Relaxed structures: InGa2AlSe6

Biaxial strain was applied to InGa2AlSe6 in the (0001) plane. Positive strain is tensile. The atoms and the rest of the lattice relaxed, so that the only stress is the imposed one.

InGa2AlSe6 (R3), -1.6% biaxial strain in the (0001) plane, relaxed in PBEsol:
{"group": "R3", "cell": {"a": 6.455, "c": 17.927}, "sites": [["Al", "3a", 0, 0, 0.6551], ["Ga", "3a", 0, 0, 0.1425], ["Ga", "3a", 0, 0, 0.3478], ["In", "3a", 0, 0, 0.8609], ["Se", "9b", 0.0223, 0.3863, 0.9171], ["Se", "9b", 0.0282, 0.6673, 0.4142]]}

InGa2AlSe6 (R3), -0.8% biaxial strain in the (0001) plane, relaxed in PBEsol:
{"group": "R3", "cell": {"a": 6.508, "c": 17.818}, "sites": [["Al", "3a", 0, 0, 0.3455], ["Ga", "3a", 0, 0, 0.6517], ["Ga", "3a", 0, 0, 0.858], ["In", "3a", 0, 0, 0.1386], ["Se", "9b", 0.0002, 0.6952, 0.2525], ["Se", "9b", 0.053, 0.3566, 0.4162]]}

InGa2AlSe6 (R3), +0.8% biaxial strain in the (0001) plane, relaxed in PBEsol:
{"group": "R3", "cell": {"a": 6.613, "c": 17.604}, "sites": [["Al", "3a", 0, 0, 0.6535], ["Ga", "3a", 0, 0, 0.1412], ["Ga", "3a", 0, 0, 0.3491], ["In", "3a", 0, 0, 0.8621], ["Se", "9b", 0.0005, 0.6961, 0.7475], ["Se", "9b", 0.0247, 0.3862, 0.9172]]}

InGa2AlSe6 (R3), +1.6% biaxial strain in the (0001) plane, relaxed in PBEsol:
{"group": "R3", "cell": {"a": 6.665, "c": 17.498}, "sites": [["Al", "3a", 0, 0, 0.6531], ["Ga", "3a", 0, 0, 0.1409], ["Ga", "3a", 0, 0, 0.3494], ["In", "3a", 0, 0, 0.8624], ["Se", "9b", 0.0009, 0.6965, 0.7474], ["Se", "9b", 0.0252, 0.3859, 0.9173]]}

InGa2AlSe6 (R3), +1.6% biaxial strain in the (0001) plane, other dimensions held, relaxed in PBEsol:
{"group": "R3", "cell": {"a": 6.665, "c": 17.711}, "sites": [["Al", "3a", 0, 0, 0.6535], ["Ga", "3a", 0, 0, 0.1408], ["Ga", "3a", 0, 0, 0.3486], ["In", "3a", 0, 0, 0.8619], ["Se", "9b", 0.0004, 0.6965, 0.7476], ["Se", "9b", 0.025, 0.3859, 0.9175]]}
